Mn3Fe3Ga2 (C2/m)

The starting structure is that of Mn3Ga (I4/mmm), with half of the Mn replaced by Fe in one ordered arrangement.

How was it computed?
Structure relaxed by PBEsol in the program GPAW. Also run on that structure: r2SCAN (VASP). Relaxed separately: the machine-learned potential PET-OMat-S.

Computing times, on virtual CPUs of a shared Intel Xeon server
Method | k-points | One run
PBEsol (GPAW) | 12×12×6 | 9.3 min on 8 CPUs
r2SCAN (VASP) | 12×12×6 | not given
PET-OMat-S | n/a | under 1 s on 1 CPU
One run is the wall time to compute the 8-atom cell from scratch, at fixed geometry with those k-points, plus any analysis of its bands, orbitals and charges, which differs between methods.

The formation energy's elemental references include antiferromagnetic fcc Mn. Bulk Mn3Fe3Ga2 was computed with parallel spins. At its relaxed geometry under PBEsol, one antiparallel start ends within 15 meV per magnetic atom, so the true order is left open. The k-mesh alone can make changes of about 3% in the density of states, so its trend here is hardly resolved.

What does the calculation predict?
Formation energy (eV/atom): PBEsol gives −0.050, PET-OMat-S gives −0.071
Spin moment per atom (μB): PBEsol gives 1.24, r2SCAN gives 1.60
Volume per atom (Å³): PBEsol gives 11.60, PET-OMat-S gives 12.20
Bulk modulus (GPa): PET-OMat-S gives 142

It has no band gap in PBEsol, and the states at the Fermi level are mainly Mn d and Fe d.

What is known of its stability?
At 0 K, PET-OMat-S finds no imaginary vibration in a supercell of 32 atoms.

Where are the atoms?
The crystal is monoclinic (C2/m). Its primitive cell in extended XYZ format, in Å:
8
Lattice="-2.2009 -3.2573 -1.8145 -2.2009 -3.2573 1.8145 -3.4329 6.5337 0" pbc="T T T"
Mn -4.604 -2.446 0
Mn -3.23 2.465 0
Mn -3.917 0.01 0
Fe -6.299 0.815 0
Fe -1.535 -0.796 0
Fe -2.201 -3.257 0
Ga -2.59 4.907 0
Ga -5.245 -4.888 0